Computed properties of Ti3RhNi2 (P4/mmm)

This crystal was built from Sc3RhNi2 (P4/mmm) by replacing Sc by Ti.

How was it computed?
The geometry is from r2SCAN (our DFT code, 500 eV cutoff) under symmetry constraints. Values from the hybrid HSE06 (our DFT code) and PBEsol (our DFT code) follow a separate relaxation.

Computing times, on virtual CPUs of a shared AMD EPYC server
Method | k-points | One run
r2SCAN (our DFT code) | 12×12×4 | 40 s on 1 CPU
PBEsol (our DFT code) | 12×12×4 | 30 s on 1 CPU
r2SCAN+rVV10 (our DFT code) | 12×12×4 | 29 s on 1 CPU
HSE06 (our DFT code) | 10×10×3 | 41 s on 4 CPUs
HSE12s (our DFT code) | 10×10×3 | 40 s on 4 CPUs
RPA@r2SCAN (VASP) | n/a | not given
One run is the wall time to compute the 6-atom cell from scratch, at fixed geometry with those k-points, plus any analysis of its bands, orbitals and charges, which differs between methods. The RPA's time for a cell covers about twenty starts of its program, on the primitive cell and several k-meshes, which count as one run.

A machine-learned potential finds that this structure, once disturbed, distorts and gains at least 13 meV per atom. The properties listed below are for a state with no moment on Ni. HSE06 tends to make a metal's bands too wide and its moments too large, so a GGA is often nearer to measurement. The density of states is a broadened average over interpolated bands, and can be 20% or more from the value at the Fermi level itself. A review of the runs doubts the density of states from HSE06 (our DFT code) and HSE12s (our DFT code), as this method may have relaxed the cell to another structure than the given one.

Where are the atoms?
The crystal is tetragonal (P4/mmm). Its primitive cell in POSCAR format:
Ti3RhNi2
1.0
2.9908 0 0
0 2.9908 0
0 0 9.2659
Ti Ni Rh
3 2 1
Direct
0 0 0
0 0 0.3235
0 0 0.6765
0.5 0.5 0.1702
0.5 0.5 0.8298
0.5 0.5 0.5

What is known of its stability?
At 0 K, r2SCAN finds no imaginary vibration at the zone centre, though the machine-learned potential SevenNet-l3i5 finds it unstable, with imaginary vibration in a supercell of 24 atoms (down to 94i cm⁻¹). The RPA's numerical error is about 5 meV per atom in a crystal with a clear gap and 15 in one without, or at times three times that, so it doesn't resolve smaller differences. Its formation energies count from magnetic elements whose own energies can be 0.1 to 0.2 eV per atom off. In RPA@r2SCAN (VASP), at the r2SCAN geometry, this crystal's formation energy from the elements is −0.471 eV/atom.

What does the calculation predict?
Property | Method and value
Formation energy (eV/atom) | r2SCAN gives −0.492, HSE06 gives −0.498, PBEsol gives −0.494
Volume per atom (Å³) | r2SCAN gives 13.81, HSE06 gives 13.86, PBEsol gives 13.55
Bulk modulus (GPa) | HSE06 gives 170, PBEsol gives 186
Density of states at E_F (states/eV per atom) | r2SCAN gives 1.15, HSE06 gives 0.68, PBEsol gives 1.27
Shear modulus (GPa) | HSE06 gives 21

It has no band gap in r2SCAN, and the states at the Fermi level are mainly Ti d and Ni d. It has none in HSE06 or HSE12s either.